Crystal record: CrCu2ScN (P4/mmm)

CrCu2ScN was derived from MoFe2GaN (P4/mmm) by replacing Ga by Sc, then replacing Mo by Cr, then replacing Fe by Cu.

Our DFT code relaxed the cell in PBEsol, with our DFT code's soft PAW datasets, plane waves to 420 eV, Gaussian smearing of 0.1 eV. A copy was also relaxed with the hybrid HSE06 (our DFT code).

Computing times, on virtual CPUs of a shared AMD EPYC server
Method | k-points | One run
PBEsol (our DFT code) | 9×9×4 | 75 s on 1 CPU
r2SCAN+SOC (VASP) | 9×9×4 | not given
r2SCAN (our DFT code) | 9×9×4 | 93 s on 1 CPU
HSE06 (our DFT code) | 9×9×4 | 63 s on 16 CPUs
One run is the wall time to compute the 10-atom cell from scratch, at fixed geometry with those k-points, plus any analysis of its bands, orbitals and charges, which differs between methods.

HSE06 tends to make a metal's bands too wide and its moments too large, so a GGA is often nearer to measurement. The density of states is a broadened average over interpolated bands, and can be 20% or more from the value at the Fermi level itself. Bulk CrCu2ScN was computed with one antiparallel order, which can lower its symmetry. At its relaxed geometry under PBEsol, the parallel order ends within 15 meV per magnetic atom, so the true order is left open.

Formation energy (eV/atom): PBEsol gives 0.078
Spin moment per atom (μB): PBEsol gives 0.20, HSE06 gives 0.57
Volume per atom (Å³): PBEsol gives 12.30
Density of states within 0.4 eV of E_F (states/eV per atom): PBEsol gives 0.82, HSE06 gives 0.36

It has no band gap in PBEsol, and the states at the Fermi level are mainly Cr d and Sc d. It has none in HSE06 either. With 11×11×6 k-points in place of 9×9×4, PBEsol gives a spin moment per atom of 0.25 μB. Local-orbital LDA in the program CP2K has no result, as it didn't converge within the allowed steps. PBEsol+DMFT in the program w2dynamics has no result, as its moments came out too far above those with which the cell was relaxed.

At 0 K, GAM in the program VASP finds it unstable, with imaginary vibration at the zone centre (down to 142i cm⁻¹), though HSE06 finds no imaginary vibration at the zone centre. In PBEsol it is unstable against its elements.

data_CrCu2ScN
_symmetry_space_group_name_H-M 'P4/mmm'
_symmetry_Int_Tables_number 123
_cell_length_a 4.024
_cell_length_b 4.024
_cell_length_c 3.799
_cell_angle_alpha 90
_cell_angle_beta 90
_cell_angle_gamma 90
loop_
_atom_site_label
_atom_site_fract_x
_atom_site_fract_y
_atom_site_fract_z
N1 0 0 0.5
Cu1 0 0.5 0.5
Sc1 0.5 0.5 0
Cr1 0 0 0